Be2HgZnSeTe3 (Pmm2)

Be2HgZnSeTe3 was built from Hg3ZnSeTe3 (Pmm2; itself made from HgTe by substitution) by replacing 66.7% of the Hg by Be in an ordered pattern.

How was it computed?
PBEsol: plane-wave DFT (VASP), gave the structure
HSE06: hybrid DFT (VASP), relaxed for itself
PET-MAD-S 1.6: machine-learned potential, relaxed for itself

Computing times, on virtual CPUs of a shared Intel Xeon server
Method | k-points | One run
PBEsol (VASP) | 6×3×4 | not given
r2SCAN (GPAW) | 6×3×4 | 8 min on 2 CPUs
HSE06 (VASP) | 4×2×3 | not given
PET-MAD-S 1.6 | n/a | under 1 s on 1 CPU
One run is the wall time to compute the 8-atom cell from scratch, at fixed geometry with those k-points, plus any analysis of its bands, orbitals and charges, which differs between methods. Semilocal runs correct the energies, forces and stresses of HSE06 (VASP) for a coarse k-mesh, and a single run's time leaves them out.

Spin-orbit coupling is left out of the properties listed below, though the crystal holds Hg and Te. The HSE06 k-mesh is coarse, which can put its gap about 0.1 eV off.

What does the calculation predict?
Band gap (eV): PBEsol gives 0.93, HSE06 gives 1.76
Formation energy (eV/atom): PBEsol gives −0.329, HSE06 gives −0.479, PET-MAD-S 1.6 gives −0.471
Volume per atom (Å³): PBEsol gives 24.98, HSE06 gives 25.46, PET-MAD-S 1.6 gives 25.60
Bulk modulus (GPa): PBEsol gives 56, PET-MAD-S 1.6 gives 52
Harmonic-mean electron mass (m_e): PBEsol gives 0.177
Harmonic-mean hole mass (m_e): PBEsol gives 0.22

In PBEsol the gap is indirect; the valence edge is mainly Te p.

What is known of its stability?
At 0 K, PBEsol finds no imaginary vibration at the zone centre. Its PBEsol energy of mixing from Hg3ZnSeTe3 and Be3ZnSeTe3 in the Pmm2 structure is +25 meV/atom.

Where are the atoms?
The crystal is orthorhombic (Pmm2). Its primitive cell in POSCAR format:
Be2HgZnSeTe3
1.0
4.1187 0 0
0 8.1785 0
0 0 5.9328
Zn Se Te Be Hg
1 1 3 2 1
Direct
0.5 0 0.5056
0 0.5 0.1944
0.5 0.7553 0.7842
0.5 0.2447 0.7842
0 0 0.237
0 0.7401 0.0082
0 0.2599 0.0082
0.5 0.5 0.4783

Be has 1 Se at 2.25 and 3 Te at 2.45 to 2.52 Å; Zn has 4 Te at 2.60 Å; Hg has 2 Se at 2.66 and 2 Te at 2.77 Å.